Relaxed structures: Sn2GeSSe5

The amount of In in a sheet of Sn2GeSSe5 was varied, by putting it in place of one Sn atom (next to 2 S and 4 Se) in cells of 63, 27 and 18 atoms. In each cell the atoms and the in-plane lattice relaxed.

A sheet of Sn2GeSSe5, relaxed in PBEsol:
9
Lattice="9.7788 -0.003 0 -0.7019 3.6409 0 0 0 16.2132" pbc="T T F"
Se 2.201 0.424 6.538
Se 8.358 1.611 6.481
Se 4.786 2.811 6.568
Sn 0.051 0.01 8.06
Sn 6.253 1.205 8.138
Ge 2.765 2.421 8.08
S 0.819 2.046 9.465
Se 4.045 0.78 9.622
Se 7.03 3.243 9.726

A sheet of Sn2GeSSe5, relaxed in r2SCAN+rVV10:
9
Lattice="9.82 -0.0019 0 -0.7044 3.6541 0 0 0 16.2132" pbc="T T F"
Se 2.203 0.425 6.548
Se 8.394 1.618 6.489
Se 4.813 2.823 6.579
Sn 0.049 0.009 8.058
Sn 6.282 1.211 8.138
Ge 2.775 2.43 8.082
S 0.814 2.052 9.455
Se 4.07 0.785 9.614
Se 7.061 3.256 9.716

In substituting for Sn (next to 2 S and 4 Se) in a sheet of Sn2GeSSe5, 7.14% In, spin-polarized, relaxed in PBEsol:
63
Lattice="-11.8714 10.8841 0 -6.9745 -14.5172 0 0 0 16.2132" pbc="T T F"
Se -8.413 -12.9 6.485
Se -5.471 -10.457 6.525
Se -9.096 -9.281 6.476
Se -6.174 -6.828 6.513
Se -9.807 -5.653 6.466
Se -6.883 -3.209 6.509
Se -10.521 -2.028 6.474
Se -7.583 0.42 6.509
Se -11.206 1.602 6.466
Se -8.27 4.044 6.513
Se -11.895 5.234 6.476
Se -8.966 7.674 6.525
Se -12.606 8.847 6.485
Se -12.665 -8.097 6.555
Se -13.381 -4.462 6.579
Se -3.596 -4.448 6.559
Se -16.617 -3.203 6.559
Se -14.081 -0.832 6.579
Se -4.302 -0.829 6.551
Se -14.767 2.808 6.555
Se -4.992 2.792 6.559
Sn -8.319 -7.253 8.046
Sn -9.025 -3.62 8.043
Sn -9.724 0.006 8.043
Sn -10.419 3.64 8.046
Sn -7.615 -10.9 8.062
Sn -11.19 -9.694 8.141
Ge -4.909 -8.477 8.074
Sn -11.896 -6.062 8.141
Ge -15.407 -4.842 8.114
Ge -5.607 -4.841 8.071
In -18.809 -3.626 8.142
Sn -2.803 -2.41 8.148
Ge -16.103 -1.232 8.114
Ge -6.302 -1.215 8.061
Sn -13.297 1.205 8.141
Sn -3.498 1.196 8.148
Ge -7.005 2.41 8.071
Sn -13.991 4.84 8.141
Ge -7.709 6.045 8.074
Sn -11.121 7.288 8.062
Sn -12.61 -2.431 8.161
S -7.551 -5.217 9.448
S -8.24 -1.588 9.444
S -8.949 2.036 9.448
S -6.135 -12.418 9.5
S -6.848 -8.835 9.452
S -9.641 5.657 9.452
S -10.312 9.247 9.5
Se -14.082 -6.49 9.627
Se -4.327 -6.482 9.616
Se -5.03 -2.861 9.608
Se -15.486 0.79 9.627
Se -5.733 0.786 9.608
Se -6.427 4.408 9.616
Se -9.716 -11.271 9.742
Se -10.409 -7.652 9.726
Se -11.102 -4.024 9.731
Se -14.793 -2.852 9.661
Se -11.803 -0.391 9.731
Se -12.508 3.234 9.726
Se -13.21 6.852 9.742
Se -2.116 -0.408 9.773

In substituting for Sn (next to 2 S and 4 Se) in a sheet of Sn2GeSSe5, 7.14% In, spin-polarized, relaxed in r2SCAN+rVV10:
63
Lattice="-11.9029 10.9755 0 -6.9698 -14.6138 0 0 0 16.2132" pbc="T T F"
Se -8.374 -12.981 6.5
Se -9.092 -9.329 6.485
Se -6.184 -6.863 6.521
Se -9.824 -5.679 6.469
Se -6.895 -3.224 6.509
Se -10.536 -2.031 6.474
Se -7.599 0.43 6.509
Se -11.231 1.62 6.469
Se -8.292 4.072 6.521
Se -11.908 5.281 6.485
Se -12.6 8.938 6.5
Se -5.469 -10.529 6.555
Se -12.667 -8.132 6.57
Se -13.399 -4.471 6.591
Se -3.574 -4.478 6.56
Se -16.625 -3.205 6.582
Se -14.101 -0.83 6.591
Se -4.286 -0.826 6.551
Se -14.783 2.84 6.57
Se -4.982 2.829 6.56
Se -8.991 7.741 6.555
Sn -8.333 -7.291 8.044
Sn -9.043 -3.635 8.031
Ge -6.316 -1.218 8.04
Sn -9.746 0.013 8.031
Sn -10.446 3.671 8.044
Sn -7.625 -10.963 8.069
Sn -11.198 -9.749 8.135
Ge -4.915 -8.525 8.076
Sn -11.912 -6.095 8.145
Ge -5.616 -4.866 8.058
Sn -2.806 -2.426 8.129
Sn -13.324 1.23 8.145
Sn -3.506 1.21 8.129
Ge -7.022 2.429 8.058
Sn -14.02 4.888 8.135
Ge -7.731 6.087 8.076
Sn -11.154 7.343 8.069
Ge -15.429 -4.877 8.151
In -18.854 -3.635 8.186
Sn -12.632 -2.435 8.159
Ge -16.137 -1.208 8.151
S -6.859 -8.884 9.445
S -7.568 -5.241 9.43
S -8.261 -1.592 9.421
S -8.974 2.052 9.43
S -9.67 5.697 9.445
S -6.143 -12.499 9.51
S -10.349 9.319 9.51
Se -14.089 -6.524 9.634
Se -4.323 -6.518 9.602
Se -5.027 -2.873 9.584
Se -15.505 0.819 9.634
Se -5.735 0.798 9.584
Se -6.436 4.444 9.602
Se -9.725 -11.346 9.724
Se -10.419 -7.694 9.714
Se -11.12 -4.04 9.713
Se -14.811 -2.855 9.664
Se -11.825 -0.383 9.713
Se -12.533 3.27 9.714
Se -13.245 6.918 9.724
Se -2.138 -0.412 9.764

In substituting for Sn (next to 2 S and 4 Se) in a sheet of Sn2GeSSe5, 16.7% In, spin-polarized, relaxed in PBEsol:
27
Lattice="8.3546 7.2609 0 -10.455 3.6347 0 0 0 16.2132" pbc="T T F"
Se -1.414 1.619 6.472
Se 1.495 4.047 6.514
Se -8.217 4.066 6.545
Se -2.125 5.241 6.482
Se 4.075 6.436 6.526
Se 0.792 7.694 6.514
Se -2.811 8.867 6.472
Se -4.989 2.819 6.558
Se -5.684 6.424 6.558
Ge 2.056 6.047 8.021
Ge 2.737 2.411 8.102
Sn -0.643 3.629 8.066
Sn 5.55 4.847 8.114
Sn -1.348 7.288 8.066
Sn 4.853 8.459 8.114
Ge 1.337 9.675 8.102
In -10.42 3.641 8.162
Sn -4.223 4.836 8.154
S 0.133 5.676 9.444
S 0.832 2.094 9.497
S -0.549 9.261 9.497
Se -6.417 4.413 9.643
Se 3.346 4.418 9.6
Se 2.648 8.038 9.6
Se -2.744 3.234 9.729
Se -3.445 6.873 9.729
Se 6.223 6.85 9.753

In substituting for Sn (next to 2 S and 4 Se) in a sheet of Sn2GeSSe5, 16.7% In, spin-polarized, relaxed in r2SCAN+rVV10:
27
Lattice="8.3886 7.293 0 -10.4986 3.6519 0 0 0 16.2132" pbc="T T F"
Se -1.43 1.632 6.479
Se -8.257 4.084 6.548
Se 1.495 4.068 6.525
Se -2.131 5.265 6.487
Se 4.096 6.466 6.547
Se 0.79 7.724 6.525
Se -2.83 8.899 6.479
Se -5.001 2.829 6.568
Se -5.701 6.46 6.568
Ge 2.062 6.073 8.031
Ge 2.745 2.423 8.103
Sn -0.647 3.646 8.061
Sn -4.237 4.859 8.145
Sn 5.573 4.868 8.123
Sn -1.355 7.32 8.061
Sn 4.873 8.497 8.123
Ge 1.339 9.716 8.103
In -10.467 3.658 8.152
S 0.121 5.699 9.436
S 0.831 2.103 9.483
S -0.557 9.302 9.483
Se -6.436 4.435 9.629
Se 3.366 4.437 9.597
Se 2.665 8.077 9.597
Se -2.753 3.253 9.718
Se -3.456 6.901 9.718
Se 6.26 6.883 9.746
